Relaxed structures: TiMo2AlC2

In TiMo2AlC2, every Al atom was replaced by Si or Ga. Each began in the structure of TiMo2AlC2, and the atoms and the lattice relaxed within its symmetry.

TiMo2AlC2 (P63/mmc), relaxed in vdW-DF3-opt1 (Quantum ESPRESSO):
{"group": "P6_3/mmc", "cell": {"a": 2.986, "c": 18.684}, "sites": [["Al", "2b", 0, 0, 0.25], ["C", "4f", "1/3", "2/3", 0.5681], ["Mo", "4f", "1/3", "2/3", 0.1334], ["Ti", "2a", 0, 0, 0]]}

TiMo2AlC2 (P63/mmc), relaxed in LDA (GPAW):
{"group": "P6_3/mmc", "cell": {"a": 2.955, "c": 18.477}, "sites": [["Al", "2b", 0, 0, 0.25], ["C", "4f", "1/3", "2/3", 0.5686], ["Mo", "4f", "1/3", "2/3", 0.1333], ["Ti", "2a", 0, 0, 0]]}

TiMo2SiC2 (P63/mmc), relaxed in PBEsol (our DFT code):
{"group": "P6_3/mmc", "cell": {"a": 3.018, "c": 17.525}, "sites": [["C", "4f", "1/3", "2/3", 0.572], ["Mo", "4f", "1/3", "2/3", 0.1403], ["Si", "2b", 0, 0, 0.25], ["Ti", "2a", 0, 0, 0]]}

TiMo2SiC2 (P63/mmc), relaxed in r2SCAN+SOC (our DFT code):
{"group": "P6_3/mmc", "cell": {"a": 3.047, "c": 17.484}, "sites": [["C", "4f", "1/3", "2/3", 0.5726], ["Mo", "4f", "1/3", "2/3", 0.1417], ["Si", "2b", 0, 0, 0.25], ["Ti", "2a", 0, 0, 0]]}

TiMo2SiC2 (P63/mmc), relaxed in HSE06 (our DFT code):
{"group": "P6_3/mmc", "cell": {"a": 3.027, "c": 17.384}, "sites": [["C", "4f", "1/3", "2/3", 0.5725], ["Mo", "4f", "1/3", "2/3", 0.1416], ["Si", "2b", 0, 0, 0.25], ["Ti", "2a", 0, 0, 0]]}

TiMo2GaC2 (P63/mmc), relaxed in vdW-DF3-opt1 (Quantum ESPRESSO):
{"group": "P6_3/mmc", "cell": {"a": 2.99, "c": 18.49}, "sites": [["C", "4f", "1/3", "2/3", 0.5687], ["Ga", "2b", 0, 0, 0.25], ["Mo", "4f", "1/3", "2/3", 0.1347], ["Ti", "2a", 0, 0, 0]]}

TiMo2GaC2 (P63/mmc), relaxed in LDA (GPAW):
{"group": "P6_3/mmc", "cell": {"a": 2.96, "c": 18.289}, "sites": [["C", "4f", "1/3", "2/3", 0.5692], ["Ga", "2b", 0, 0, 0.25], ["Mo", "4f", "1/3", "2/3", 0.1345], ["Ti", "2a", 0, 0, 0]]}

TiMo2GaC2 (P63/mmc), held on the lattice of TiMo2AlC2, relaxed in r2SCAN (our DFT code):
{"group": "P6_3/mmc", "cell": {"a": 2.988, "c": 18.735}, "sites": [["C", "4f", "1/3", "2/3", 0.5687], ["Ga", "2b", 0, 0, 0.25], ["Mo", "4f", "1/3", "2/3", 0.1342], ["Ti", "2a", 0, 0, 0]]}

TiMo2GaC2 (P63/mmc), held on the lattice of TiMo2AlC2, relaxed in PBEsol (our DFT code):
{"group": "P6_3/mmc", "cell": {"a": 2.973, "c": 18.616}, "sites": [["C", "4f", "1/3", "2/3", 0.5686], ["Ga", "2b", 0, 0, 0.25], ["Mo", "4f", "1/3", "2/3", 0.134], ["Ti", "2a", 0, 0, 0]]}

TiMo2GaC2 (P63/mmc), held on the lattice of TiMo2AlC2, relaxed in r2SCAN+SOC (our DFT code):
{"group": "P6_3/mmc", "cell": {"a": 2.988, "c": 18.738}, "sites": [["C", "4f", "1/3", "2/3", 0.5687], ["Ga", "2b", 0, 0, 0.25], ["Mo", "4f", "1/3", "2/3", 0.1342], ["Ti", "2a", 0, 0, 0]]}

TiMo2GaC2 (P63/mmc), held on the lattice of TiMo2AlC2, relaxed in HSE06 (our DFT code):
{"group": "P6_3/mmc", "cell": {"a": 2.966, "c": 18.697}, "sites": [["C", "4f", "1/3", "2/3", 0.5682], ["Ga", "2b", 0, 0, 0.25], ["Mo", "4f", "1/3", "2/3", 0.1336], ["Ti", "2a", 0, 0, 0]]}
